Computed properties of Mg8LaAg4 (I4/mmm)

The starting structure is a calculated one from the Alexandria database (agm003672092).

We optimised the atoms and lattice with plane-wave r2SCAN in our DFT code, keeping the symmetry. For comparison we relaxed it with PBEsol (our DFT code), the machine-learned potential MACE-MPA-0 and the hybrid HSE06 (our DFT code).

Computing times, on virtual CPUs of a shared AMD EPYC server
Method | k-points | One run
r2SCAN (our DFT code) | 7×7×7 | 1.8 min on 1 CPU
r2SCAN (VASP) | 7×7×7 | not given
PBEsol (our DFT code) | 7×7×7 | 52 s on 1 CPU
r2SCAN+rVV10 (our DFT code) | 7×7×7 | 82 s on 2 CPUs
MS-B86bl (VASP) | 7×7×7 | not given
HSE06 (our DFT code) | 7×7×7 | 80 s on 16 CPUs
MACE-MPA-0 | n/a | under 1 s on 1 CPU
One run is the wall time to compute the 13-atom cell from scratch, at fixed geometry with those k-points, plus any analysis of its bands, orbitals and charges, which differs between methods.

HSE06 tends to make a metal's bands too wide and its moments too large, so a GGA is often nearer to measurement. The density of states is a broadened average over interpolated bands, and can be 20% or more from the value at the Fermi level itself.

Property | r2SCAN | PBEsol | MACE-MPA-0 | HSE06
Formation energy (eV/atom) | −0.187 | −0.207 | −0.205 | −0.202
Bulk modulus (GPa) | n/a | 57 | 47 | 51
Density of states within 0.4 eV of E_F (states/eV per atom) | 0.50 | 0.52 | n/a | 0.46
Shear modulus (GPa) | n/a | n/a | 22 | 17

At 0 K, PBEsol finds no imaginary vibration at the zone centre.

The crystal is tetragonal (I4/mmm). Its primitive cell in POSCAR format:
Mg8LaAg4
1.0
-4.9533 4.9533 2.803
4.9533 -4.9533 2.803
4.9533 4.9533 -2.803
Mg Ag La
8 4 1
Direct
0 0.3455 0.3455
0 0.6545 0.6545
0.3455 0 0.3455
0.6545 0 0.6545
0.5 0.2833 0.7833
0.5 0.7167 0.2167
0.2833 0.5 0.7833
0.7167 0.5 0.2167
0.5 0.5 0.5
0.5 0 0
0 0 0.5
0 0.5 0
0 0 0